Relaxed structures: SnGeSe4

Biaxial strain was applied to SnGeSe4 in the (0001) plane. Positive strain is tensile. The atoms and the rest of the lattice relaxed, so that the only stress is the imposed one.

SnGeSe4 (P-3m1), -1% biaxial strain in the (0001) plane, relaxed in r2SCAN+D3(BJ) (VASP):
{"group": "P-3m1", "cell": {"a": 3.675, "c": 12.441}, "sites": [["Ge", "1a", 0, 0, 0], ["Se", "2d", "1/3", "2/3", 0.1181], ["Se", "2d", "1/3", "2/3", 0.6305], ["Sn", "1b", 0, 0, 0.5]]}

SnGeSe4 (P-3m1), -1% biaxial strain in the (0001) plane, relaxed in PBE+D3(BJ) (VASP):
{"group": "P-3m1", "cell": {"a": 3.696, "c": 11.996}, "sites": [["Ge", "1a", 0, 0, 0], ["Se", "2d", "1/3", "2/3", 0.124], ["Se", "2d", "1/3", "2/3", 0.6373], ["Sn", "1b", 0, 0, 0.5]]}

SnGeSe4 (P-3m1), +1% biaxial strain in the (0001) plane, relaxed in r2SCAN+D3(BJ) (VASP):
{"group": "P-3m1", "cell": {"a": 3.75, "c": 12.234}, "sites": [["Ge", "1a", 0, 0, 0], ["Se", "2d", "1/3", "2/3", 0.1186], ["Se", "2d", "1/3", "2/3", 0.6308], ["Sn", "1b", 0, 0, 0.5]]}

SnGeSe4 (P-3m1), +1% biaxial strain in the (0001) plane, relaxed in PBE+D3(BJ) (VASP):
{"group": "P-3m1", "cell": {"a": 3.771, "c": 11.632}, "sites": [["Ge", "1a", 0, 0, 0], ["Se", "2d", "1/3", "2/3", 0.1259], ["Se", "2d", "1/3", "2/3", 0.6395], ["Sn", "1b", 0, 0, 0.5]]}

SnGeSe4 (P-3m1), +2% biaxial strain in the (0001) plane, relaxed in r2SCAN+D3(BJ) (VASP):
{"group": "P-3m1", "cell": {"a": 3.787, "c": 12.113}, "sites": [["Ge", "1a", 0, 0, 0], ["Se", "2d", "1/3", "2/3", 0.1189], ["Se", "2d", "1/3", "2/3", 0.6311], ["Sn", "1b", 0, 0, 0.5]]}

SnGeSe4 (P-3m1), +2% biaxial strain in the (0001) plane, relaxed in PBE+D3(BJ) (VASP):
{"group": "P-3m1", "cell": {"a": 3.808, "c": 11.429}, "sites": [["Ge", "1a", 0, 0, 0], ["Se", "2d", "1/3", "2/3", 0.1272], ["Se", "2d", "1/3", "2/3", 0.641], ["Sn", "1b", 0, 0, 0.5]]}

SnGeSe4 (P-3m1), +2% biaxial strain in the (0001) plane, other dimensions held, relaxed in r2SCAN+D3(BJ) (VASP):
{"group": "P-3m1", "cell": {"a": 3.787, "c": 12.342}, "sites": [["Ge", "1a", 0, 0, 0], ["Se", "2d", "1/3", "2/3", 0.117], ["Se", "2d", "1/3", "2/3", 0.6289], ["Sn", "1b", 0, 0, 0.5]]}

SnGeSe4 (P-3m1), +2% biaxial strain in the (0001) plane, other dimensions held, relaxed in PBE+D3(BJ) (VASP):
{"group": "P-3m1", "cell": {"a": 3.808, "c": 11.807}, "sites": [["Ge", "1a", 0, 0, 0], ["Se", "2d", "1/3", "2/3", 0.1237], ["Se", "2d", "1/3", "2/3", 0.6367], ["Sn", "1b", 0, 0, 0.5]]}
